Relaxed structures: TaRe

One point defect at a time was put into TaRe: Ta vacancy; Re-on-Ta antisite; Re vacancy. The perfect cell has 32 atoms. Its lattice was held, and the atoms relaxed.

A neutral Ta vacancy in TaRe (Cmmm), 32-atom cell, relaxed in LDA:
{"group": "Immm", "cell": {"a": 8.813, "b": 9.016, "c": 12.57}, "sites": [["Re", "8k", 0.25, 0.25, 0.25], ["Re", "8m", 0.2495, 0.5, 0.1251], ["Re", "8m", 0.2499, 0.5, 0.3777], ["Re", "8n", 0.2497, 0.2541, 0.5], ["Ta", "2b", 0, 0.5, 0.5], ["Ta", "2c", 0, 0, 0.5], ["Ta", "2d", 0, 0.5, 0], ["Ta", "4i", 0, 0, 0.2484], ["Ta", "4j", 0, 0.5, 0.2498], ["Ta", "8l", 0, 0.2426, 0.1215], ["Ta", "8l", 0, 0.2487, 0.3737]]}

A neutral Re-on-Ta antisite in TaRe (Cmmm), 32-atom cell, relaxed in LDA:
{"group": "Immm", "cell": {"a": 8.813, "b": 9.016, "c": 12.57}, "sites": [["Re", "2a", 0, 0, 0], ["Re", "8k", 0.25, 0.25, 0.25], ["Re", "8m", 0.249, 0.5, 0.1259], ["Re", "8m", 0.2499, 0, 0.124], ["Re", "8n", 0.2496, 0.249, 0], ["Ta", "2b", 0, 0.5, 0.5], ["Ta", "2c", 0, 0, 0.5], ["Ta", "2d", 0, 0.5, 0], ["Ta", "4i", 0, 0, 0.2491], ["Ta", "4j", 0, 0.5, 0.2493], ["Ta", "8l", 0, 0.2466, 0.1237], ["Ta", "8l", 0, 0.2501, 0.3744]]}

A neutral Re vacancy in TaRe (Cmmm), 32-atom cell, relaxed in LDA:
{"group": "Immm", "cell": {"a": 8.813, "b": 9.016, "c": 12.57}, "sites": [["Re", "2b", 0, 0.5, 0.5], ["Re", "2c", 0, 0, 0.5], ["Re", "2d", 0, 0.5, 0], ["Re", "4i", 0, 0, 0.2494], ["Re", "4j", 0, 0.5, 0.2498], ["Re", "8l", 0, 0.2502, 0.127], ["Re", "8l", 0, 0.2506, 0.3773], ["Ta", "8k", 0.25, 0.25, 0.25], ["Ta", "8m", 0.2446, 0, 0.1245], ["Ta", "8m", 0.2495, 0, 0.3752], ["Ta", "8n", 0.2455, 0.2501, 0]]}
